Relaxed structures: C12H10Cl2HgN2O4

In C12H10Cl2HgN2O4, every Hg atom was replaced by Zn or Cd. Each began in the structure of C12H10Cl2HgN2O4, and the atoms and the lattice relaxed within its symmetry.

C12H10Cl2HgN2O4 (P-1), relaxed in HSE06+D3(BJ):
{"group": "P-1", "cell": {"a": 3.792, "b": 6.485, "c": 14.45, "alpha": 98.44, "beta": 96.4, "gamma": 94.46}, "sites": [["C", "2i", 0.1841, 0.8646, 0.0991], ["C", "2i", 0.32, 0.7591, 0.1773], ["C", "2i", 0.3259, 0.8622, 0.2688], ["C", "2i", 0.4397, 0.5607, 0.1637], ["C", "2i", 0.4422, 0.5261, 0.7582], ["C", "2i", 0.4448, 0.4119, 0.6693], ["Cl", "2i", 0.0511, 0.2277, 0.4348], ["H", "2i", 0.1098, 0.8485, 0.9659], ["H", "2i", 0.2333, 0.0163, 0.2825], ["H", "2i", 0.3456, 0.6794, 0.7649], ["H", "2i", 0.3506, 0.4731, 0.6062], ["H", "2i", 0.4391, 0.477, 0.0931], ["Hg", "1f", 0.5, 0, 0.5], ["N", "2i", 0.4417, 0.7783, 0.3433], ["O", "2i", 0.05, 0.0308, 0.1131], ["O", "2i", 0.2159, 0.7677, 0.0149]]}

C12H10Cl2ZnN2O4 (P-1), relaxed in rVV10:
{"group": "P-1", "cell": {"a": 3.609, "b": 6.492, "c": 14.095, "alpha": 100.28, "beta": 94.97, "gamma": 93.73}, "sites": [["C", "2i", 0.1865, 0.8686, 0.1034], ["C", "2i", 0.3183, 0.7646, 0.1838], ["C", "2i", 0.3327, 0.8779, 0.2785], ["C", "2i", 0.4254, 0.558, 0.1693], ["C", "2i", 0.4671, 0.4049, 0.6573], ["C", "2i", 0.4675, 0.5272, 0.7496], ["Cl", "2i", 0.0021, 0.7821, 0.5568], ["H", "2i", 0.1174, 0.8444, 0.9644], ["H", "2i", 0.254, 0.0388, 0.2926], ["H", "2i", 0.3817, 0.6865, 0.7566], ["H", "2i", 0.3838, 0.4667, 0.5925], ["H", "2i", 0.4218, 0.4674, 0.0963], ["N", "2i", 0.4391, 0.7956, 0.3564], ["O", "2i", 0.0447, 0.0402, 0.1184], ["O", "2i", 0.2274, 0.7643, 0.0151], ["Zn", "1f", 0.5, 0, 0.5]]}

C12H10Cl2ZnN2O4 (P-1), relaxed in HSE06+D3(BJ):
{"group": "P-1", "cell": {"a": 3.587, "b": 6.598, "c": 14.026, "alpha": 100.14, "beta": 96.2, "gamma": 91.69}, "sites": [["C", "2i", 0.1822, 0.8706, 0.1039], ["C", "2i", 0.3126, 0.7686, 0.1857], ["C", "2i", 0.3297, 0.8809, 0.2795], ["C", "2i", 0.4157, 0.5648, 0.1729], ["C", "2i", 0.4732, 0.3961, 0.6541], ["C", "2i", 0.4774, 0.5184, 0.7453], ["Cl", "2i", 0.0202, 0.7907, 0.5564], ["H", "2i", 0.1129, 0.8444, 0.9659], ["H", "2i", 0.2531, 0.0398, 0.2922], ["H", "2i", 0.3896, 0.4564, 0.5886], ["H", "2i", 0.3948, 0.6757, 0.7508], ["H", "2i", 0.4088, 0.4747, 0.1004], ["N", "2i", 0.4365, 0.8007, 0.3578], ["O", "2i", 0.0466, 0.0404, 0.1172], ["O", "2i", 0.2191, 0.7663, 0.0174], ["Zn", "1f", 0.5, 0, 0.5]]}

C12H10Cl2CdN2O4 (P-1), relaxed in rVV10:
{"group": "P-1", "cell": {"a": 3.754, "b": 6.465, "c": 14.298, "alpha": 98.81, "beta": 94.1, "gamma": 96.09}, "sites": [["C", "2i", 0.1859, 0.864, 0.0997], ["C", "2i", 0.3195, 0.7579, 0.1775], ["C", "2i", 0.3292, 0.8641, 0.2708], ["C", "2i", 0.433, 0.556, 0.1622], ["C", "2i", 0.451, 0.4143, 0.6682], ["C", "2i", 0.452, 0.5307, 0.7591], ["Cd", "1f", 0.5, 0, 0.5], ["Cl", "2i", 0.0294, 0.2317, 0.4352], ["H", "2i", 0.112, 0.848, 0.9637], ["H", "2i", 0.2416, 0.0204, 0.2857], ["H", "2i", 0.3585, 0.4758, 0.6051], ["H", "2i", 0.3604, 0.6862, 0.767], ["H", "2i", 0.4301, 0.47, 0.0904], ["N", "2i", 0.4423, 0.7802, 0.3462], ["O", "2i", 0.0498, 0.0323, 0.1158], ["O", "2i", 0.2204, 0.7659, 0.0124]]}

C12H10Cl2CdN2O4 (P-1), relaxed in HSE06+D3(BJ):
{"group": "P-1", "cell": {"a": 3.741, "b": 6.555, "c": 14.206, "alpha": 98.28, "beta": 94.72, "gamma": 94.28}, "sites": [["C", "2i", 0.1828, 0.8665, 0.1002], ["C", "2i", 0.3158, 0.7623, 0.1796], ["C", "2i", 0.3267, 0.8677, 0.2719], ["C", "2i", 0.4278, 0.5632, 0.1662], ["C", "2i", 0.4556, 0.4056, 0.6647], ["C", "2i", 0.4578, 0.5218, 0.7544], ["Cd", "1f", 0.5, 0, 0.5], ["Cl", "2i", 0.0138, 0.2236, 0.4364], ["H", "2i", 0.1079, 0.8478, 0.9653], ["H", "2i", 0.2398, 0.0222, 0.2851], ["H", "2i", 0.3635, 0.4664, 0.6009], ["H", "2i", 0.3675, 0.6756, 0.7606], ["H", "2i", 0.4235, 0.4779, 0.095], ["N", "2i", 0.44, 0.7858, 0.3478], ["O", "2i", 0.0523, 0.0332, 0.1145], ["O", "2i", 0.2133, 0.7681, 0.0149]]}

C12H10Cl2ZnN2O4 (P-1), held on the lattice of C12H10Cl2HgN2O4, relaxed in r2SCAN+D3(BJ):
{"group": "P-1", "cell": {"a": 3.757, "b": 6.473, "c": 14.367, "alpha": 98.69, "beta": 95.95, "gamma": 96.11}, "sites": [["C", "2i", 0.1826, 0.8823, 0.1078], ["C", "2i", 0.309, 0.7826, 0.1892], ["C", "2i", 0.3185, 0.891, 0.2812], ["C", "2i", 0.4151, 0.5808, 0.177], ["C", "2i", 0.4829, 0.5048, 0.7432], ["C", "2i", 0.4856, 0.3872, 0.6541], ["Cl", "2i", 0, 0.2123, 0.4465], ["H", "2i", 0.1174, 0.8491, 0.9723], ["H", "2i", 0.2391, 0.0477, 0.2939], ["H", "2i", 0.3986, 0.6603, 0.7488], ["H", "2i", 0.4057, 0.4494, 0.5904], ["H", "2i", 0.4139, 0.4937, 0.1065], ["N", "2i", 0.4216, 0.8087, 0.358], ["O", "2i", 0.048, 0.0485, 0.1175], ["O", "2i", 0.2223, 0.7769, 0.0242], ["Zn", "1f", 0.5, 0, 0.5]]}

C12H10Cl2ZnN2O4 (P-1), held on the lattice of C12H10Cl2HgN2O4, relaxed in rVV10:
{"group": "P-1", "cell": {"a": 3.812, "b": 6.42, "c": 14.412, "alpha": 98.84, "beta": 95.02, "gamma": 96.78}, "sites": [["C", "2i", 0.1842, 0.8785, 0.1071], ["C", "2i", 0.3132, 0.7775, 0.1875], ["C", "2i", 0.3222, 0.8864, 0.2801], ["C", "2i", 0.4228, 0.5743, 0.1741], ["C", "2i", 0.4708, 0.5116, 0.7467], ["C", "2i", 0.4725, 0.3936, 0.6568], ["Cl", "2i", 0.011, 0.2176, 0.4453], ["H", "2i", 0.1168, 0.8468, 0.9707], ["H", "2i", 0.2388, 0.0438, 0.2939], ["H", "2i", 0.3834, 0.6682, 0.7533], ["H", "2i", 0.3871, 0.4555, 0.5935], ["H", "2i", 0.4216, 0.4865, 0.1031], ["N", "2i", 0.4291, 0.8036, 0.3564], ["O", "2i", 0.0484, 0.0464, 0.1183], ["O", "2i", 0.2229, 0.7726, 0.0219], ["Zn", "1f", 0.5, 0, 0.5]]}

C12H10Cl2ZnN2O4 (P-1), held on the lattice of C12H10Cl2HgN2O4, relaxed in HSE06+D3(BJ):
{"group": "P-1", "cell": {"a": 3.787, "b": 6.498, "c": 14.411, "alpha": 98.37, "beta": 96.11, "gamma": 94.49}, "sites": [["C", "2i", 0.1788, 0.8827, 0.1087], ["C", "2i", 0.3068, 0.784, 0.1906], ["C", "2i", 0.3187, 0.8926, 0.2817], ["C", "2i", 0.4139, 0.5826, 0.1794], ["C", "2i", 0.4772, 0.3832, 0.6529], ["C", "2i", 0.4786, 0.5019, 0.741], ["Cl", "2i", 0.0042, 0.7893, 0.5532], ["H", "2i", 0.1124, 0.8456, 0.9739], ["H", "2i", 0.2366, 0.0491, 0.2937], ["H", "2i", 0.3908, 0.4443, 0.5892], ["H", "2i", 0.3927, 0.6574, 0.7458], ["H", "2i", 0.4098, 0.4948, 0.1095], ["N", "2i", 0.4269, 0.8114, 0.3581], ["O", "2i", 0.0485, 0.0501, 0.1171], ["O", "2i", 0.2138, 0.7746, 0.0265], ["Zn", "1f", 0.5, 0, 0.5]]}
